Crystal record: Mn2MoSe4Te2 (P3m1)

This crystal was modelled from V2MoSe4Te2 (P3m1) by replacing V by Mn.

Method
Structure relaxed by r2SCAN+rVV10 in our DFT code. Also run on that structure: the hybrid HSE06 (our DFT code) and LDA (VASP). Relaxed separately: rVV10 (our DFT code).

Computing times, on virtual CPUs of a shared AMD EPYC server
Method | k-points | One run
r2SCAN+rVV10 (our DFT code) | 11×11×2 | 96 s on 2 CPUs
r2SCAN+rVV10 (VASP) | 11×11×2 | not given
rVV10 (our DFT code) | 11×11×2 | 2.3 min on 1 CPU
LDA (VASP) | 11×11×2 | not given
r2SCAN (our DFT code) | 11×11×2 | 2.2 min on 1 CPU
MS-B86bl (VASP) | 11×11×2 | not given
HSE06 (our DFT code) | 10×10×2 | 1.8 min on 16 CPUs
PBEsol+DMFT (w2dynamics) | 12×12×2 | not given
One run is the wall time to compute the 9-atom cell from scratch, at fixed geometry with those k-points, plus any analysis of its bands, orbitals and charges, which differs between methods. DMFT's k-points and times are for primitive cells, which can have fewer atoms, and one run covers its bands and all the iterations of its loop.

r2SCAN+rVV10 tends to overstate a metal's moments. The formation energy's elemental references include antiferromagnetic fcc Mn. HSE06 tends to make a metal's bands too wide and its moments too large, so a GGA is often nearer to measurement. The density of states is a broadened average over interpolated bands, and can be 20% or more from the value at the Fermi level itself. Bulk Mn2MoSe4Te2 was computed with parallel spins. At its relaxed geometry under rVV10, the lower of two antiparallel starts ends about 150 meV per magnetic atom lower, so the moment, gap and stability given are not the ground state's.

Properties
Property | Method and value
Formation energy (eV/atom) | r2SCAN+rVV10 gives −0.451, rVV10 gives −0.240
Spin moment per atom (μB) | r2SCAN+rVV10 gives 0.67, HSE06 gives 0.67, rVV10 gives 0.64, LDA gives 0.48
Volume per atom (Å³) | r2SCAN+rVV10 gives 23.40, rVV10 gives 23.72
Density of states at E_F (states/eV per atom) | r2SCAN+rVV10 gives 0.29, HSE06 gives 0.22, rVV10 gives 0.53, LDA gives 0.65

It has no band gap in r2SCAN+rVV10. It has none in HSE06 either. Dynamical mean-field theory (PBEsol+DMFT in w2dynamics; U = 6 eV and J = 0.76 eV on Mn d; U = 3.2 eV and J = 0.53 eV on Mo d; a static U of 3 eV on Se p and 2 eV on Te p) describes the paramagnet at 600 K. Such results depend on U and J, and some true Mott insulators stay metals. The paramagnet is a bad metal, in which d electrons of Mn scatter too strongly to form quasiparticles, so it has no mass enhancement. It has unscreened d moments of up to 3.2 μB.

Structure
The crystal is trigonal (P3m1). Its primitive cell in POSCAR format:
Mn2MoSe4Te2
1.0
3.5062 0 0
-1.7531 3.0365 0
0 0 19.7795
Mn Se Mo Te
2 4 1 2
Direct
0 0 0.0039
0.3333 0.6667 0.3067
0 0 0.2307
0 0 0.3827
0.3333 0.6667 0.0799
0.3333 0.6667 0.9278
0 0 0.6402
0.3333 0.6667 0.5488
0.3333 0.6667 0.7316